Relaxed structures: GaAlNAs

The amount of C in GaAlNAs was varied, by putting it in place of one As atom in cells of 36 and 16 atoms. In each cell the atoms and the lattice relaxed.

C substituting for As in GaAlNAs (P3m1), 11.1% C, relaxed in PBEsol (VASP):
{"group": "R3m", "cell": {"a": 10.533, "c": 17.735}, "sites": [["Al", "9b", 0.191, 0.0955, 0.9532], ["Al", "9b", 0.2182, 0.1091, 0.6354], ["Al", "9b", 0.2211, 0.4423, 0.9621], ["As", "3a", 0, 0, 0.2305], ["As", "3a", 0, 0, 0.5654], ["As", "18c", 0.002, 0.3303, 0.5661], ["C", "3a", 0, 0, 0.906], ["Ga", "3a", 0, 0, 0.0949], ["Ga", "3a", 0, 0, 0.4292], ["Ga", "3a", 0, 0, 0.7913], ["Ga", "18c", 0.0037, 0.3364, 0.7627], ["N", "9b", 0.2172, 0.1086, 0.0615], ["N", "9b", 0.2194, 0.1097, 0.7405], ["N", "9b", 0.2218, 0.1109, 0.4005]]}

C substituting for As in GaAlNAs (P3m1), 25% C, relaxed in PBEsol (VASP):
16
Lattice="-3.4528 -0.0129 -5.8159 3.4528 -0.0129 -5.8159 3.4528 -5.9712 -0.0133" pbc="T T T"
As 1.726 -5.102 -9.527
As 0.018 -1.981 -9.539
Al 3.688 -5.842 -8.483
Al 1.726 -3.095 -8.327
N 3.462 -5.941 -6.595
N 1.726 -3.026 -6.481
Ga 5.179 -4.966 -6.056
Ga -0.033 -1.976 -6.134
Ga 3.486 -1.976 -6.134
Ga 1.726 -4.991 -5.662
As -0.018 -1.968 -3.723
C 1.726 -5.003 -3.6
Al 1.726 -3.254 -2.782
Al 3.218 -5.829 -2.667
N 1.726 -3.008 -0.89
N 3.444 -5.928 -0.779
